Crystal record: FeIrCu2 (P4mm)

FeIrCu2 was built from FeNiCu2 (P4mm) by replacing Ni by Ir.

How was it computed?
r2SCAN: meta-GGA DFT (our DFT code), gave the structure
HSE06: hybrid DFT (our DFT code), relaxed for itself
PBEsol: plane-wave DFT (our DFT code), relaxed for itself

Computing times, on virtual CPUs of a shared AMD EPYC server
Method | k-points | One run
r2SCAN (our DFT code) | 16×16×6 | 1.9 min on 1 CPU
PBEsol (our DFT code) | 16×16×6 | 1.7 min on 1 CPU
TM (VASP) | 16×16×6 | not given
r2SCAN+rVV10 (our DFT code) | 16×16×6 | 72 s on 1 CPU
HSE06 (our DFT code) | 13×13×5 | 60 s on 8 CPUs
PBEsol+DMFT (w2dynamics) | 24×24×10 | not given
One run is the wall time to compute the 4-atom cell from scratch, at fixed geometry with those k-points, plus any analysis of its bands, orbitals and charges, which differs between methods. DMFT's k-points and times are for primitive cells, which can have fewer atoms, and one run covers its bands and all the iterations of its loop.

r2SCAN tends to overstate a metal's moments. HSE06 tends to make a metal's bands too wide and its moments too large, so a GGA is often nearer to measurement. Bulk FeIrCu2 was computed with parallel spins. At its relaxed geometry under PBEsol, the lower of two antiparallel starts ends about 105 meV per magnetic atom lower, so the moment, gap and stability given are not the ground state's. That test may not hold for r2SCAN, which finds much larger moments.

Where are the atoms?
Tetragonal, P4mm (No. 99), with a = 2.675 Å, c = 6.979 Å
Fe 1a (0, 0, 0.986)
Ir 1b (1/2, 1/2, 0.241)
Cu 1a (0, 0, 0.504), 1b (1/2, 1/2, 0.737)

What is known of its stability?
At 0 K, r2SCAN finds no imaginary vibration at the zone centre. In r2SCAN it is unstable against its elements.

What does the calculation predict?
Property | r2SCAN | HSE06 | PBEsol
Formation energy (eV/atom) | 0.083 | 0.065 | 0.090
Spin moment per atom (μB) | 0.80 | 0.91 | 0.16
Volume per atom (Å³) | 12.48 | 12.91 | 11.86
Bulk modulus (GPa) | n/a | n/a | 174

It has no band gap in r2SCAN, and the states at the Fermi level are mainly Ir d and Fe d. It has none in HSE06 either. The machine-learned potential PET-OMat-S disagrees on the bulk modulus, giving 111 GPa. RPA@PBEsol in the program VASP has no result, as its orbitals don't keep the cell's spin state. Dynamical mean-field theory (PBEsol+DMFT in w2dynamics; U = 6.6 eV and J = 0.82 eV on Fe d) describes the paramagnet at 600 K. Such results depend on U and J. The paramagnet is a metal whose quasiparticles are damped, so its mass enhancement is rough. It has a mass enhancement of 3.2 and unscreened d moments of up to 1.9 μB.